Relaxed structures: Ca2MgSe3

In Ca2MgSe3, a fraction x of the Ca atoms was replaced by Sr. Every composition used one cell of 12 atoms with 4 of these sites, and the atoms and the lattice relaxed.

Ca2MgSe3 (Immm), relaxed in AM05 (VASP):
{"group": "Immm", "cell": {"a": 4.054, "b": 5.802, "c": 12.172}, "sites": [["Ca", "4i", 0, 0, 0.3323], ["Mg", "2a", 0, 0, 0], ["Se", "2d", 0, 0.5, 0], ["Se", "4j", 0, 0.5, 0.3445]]}

SrCa3Mg2Se6 (C2), relaxed in PBEsol (our DFT code):
{"group": "C2", "cell": {"a": 7.139, "b": 12.254, "c": 7.135, "beta": 110.28}, "sites": [["Ca", "2a", 0, 0.3334, 0], ["Ca", "2a", 0, 0.6692, 0], ["Ca", "2b", 0, 0.167, 0.5], ["Mg", "2a", 0, 0.9995, 0], ["Mg", "2b", 0, 0.5004, 0.5], ["Se", "4c", 0.2428, 0.5039, 0.2483], ["Se", "4c", 0.2431, 0.1518, 0.244], ["Se", "4c", 0.2447, 0.3441, 0.7553], ["Sr", "2b", 0, 0.8308, 0.5]]}

SrCa3Mg2Se6 (C2), relaxed in AM05 (VASP):
{"group": "C2", "cell": {"a": 7.164, "b": 12.296, "c": 7.161, "beta": 110.31}, "sites": [["Ca", "2a", 0, 0.3336, 0], ["Ca", "2a", 0, 0.669, 0], ["Ca", "2b", 0, 0.1668, 0.5], ["Mg", "2a", 0, 0.9997, 0], ["Mg", "2b", 0, 0.5003, 0.5], ["Se", "4c", 0.2426, 0.504, 0.2486], ["Se", "4c", 0.2429, 0.1515, 0.2439], ["Se", "4c", 0.2447, 0.3444, 0.7556], ["Sr", "2b", 0, 0.8308, 0.5]]}

SrCaMgSe3 (C2/c), relaxed in PBEsol (our DFT code):
{"group": "C2/c", "cell": {"a": 7.214, "b": 12.38, "c": 7.208, "beta": 110.32}, "sites": [["Ca", "4e", 0, 0.4155, 0.25], ["Mg", "4e", 0, 0.25, 0.75], ["Se", "4d", 0.25, 0.25, 0.5], ["Se", "8f", 0.2378, 0.4019, 0.9989], ["Sr", "4e", 0, 0.0789, 0.25]]}

SrCaMgSe3 (C2/c), relaxed in AM05 (VASP):
{"group": "C2/c", "cell": {"a": 7.242, "b": 12.428, "c": 7.235, "beta": 110.36}, "sites": [["Ca", "4e", 0, 0.4152, 0.25], ["Mg", "4e", 0, 0.2502, 0.75], ["Se", "4d", 0.25, 0.25, 0.5], ["Se", "8f", 0.2376, 0.4015, 0.9991], ["Sr", "4e", 0, 0.079, 0.25]]}

SrCaMgSe3 (C2/c), relaxed in r2SCAN+D3(BJ)-ATM (our DFT code):
{"group": "C2/c", "cell": {"a": 7.249, "b": 12.444, "c": 7.24, "beta": 110.42}, "sites": [["Ca", "4e", 0, 0.4155, 0.25], ["Mg", "4e", 0, 0.2507, 0.75], ["Se", "4d", 0.25, 0.25, 0.5], ["Se", "8f", 0.2379, 0.4014, 0.9991], ["Sr", "4e", 0, 0.0789, 0.25]]}

Sr3CaMg2Se6 (C2), relaxed in PBEsol (our DFT code):
{"group": "C2", "cell": {"a": 7.298, "b": 12.484, "c": 7.293, "beta": 110.64}, "sites": [["Ca", "2b", 0, 0.1666, 0.5], ["Mg", "2a", 0, 0.0007, 0], ["Mg", "2b", 0, 0.4999, 0.5], ["Se", "4c", 0.2415, 0.0037, 0.7502], ["Se", "4c", 0.2421, 0.3478, 0.7427], ["Se", "4c", 0.2455, 0.1482, 0.2555], ["Sr", "2a", 0, 0.3325, 0], ["Sr", "2a", 0, 0.6706, 0], ["Sr", "2b", 0, 0.8303, 0.5]]}

Sr3CaMg2Se6 (C2), relaxed in AM05 (VASP):
{"group": "C2", "cell": {"a": 7.33, "b": 12.536, "c": 7.324, "beta": 110.71}, "sites": [["Ca", "2b", 0, 0.1663, 0.5], ["Mg", "2a", 0, 0.001, 0], ["Mg", "2b", 0, 0.4998, 0.5], ["Se", "4c", 0.2407, 0.0038, 0.751], ["Se", "4c", 0.2417, 0.3481, 0.7423], ["Se", "4c", 0.2457, 0.1477, 0.256], ["Sr", "2a", 0, 0.3326, 0], ["Sr", "2a", 0, 0.6705, 0], ["Sr", "2b", 0, 0.8305, 0.5]]}

Sr2MgSe3 (Immm), relaxed in r2SCAN (our DFT code):
{"group": "Immm", "cell": {"a": 4.217, "b": 6.139, "c": 12.736}, "sites": [["Mg", "2a", 0, 0, 0], ["Se", "2d", 0, 0.5, 0], ["Se", "4j", 0, 0.5, 0.3521], ["Sr", "4i", 0, 0, 0.3313]]}

Sr2MgSe3 (Immm), relaxed in AM05 (VASP):
{"group": "Immm", "cell": {"a": 4.199, "b": 6.098, "c": 12.656}, "sites": [["Mg", "2a", 0, 0, 0], ["Se", "2d", 0, 0.5, 0], ["Se", "4j", 0, 0.5, 0.3521], ["Sr", "4i", 0, 0, 0.3312]]}
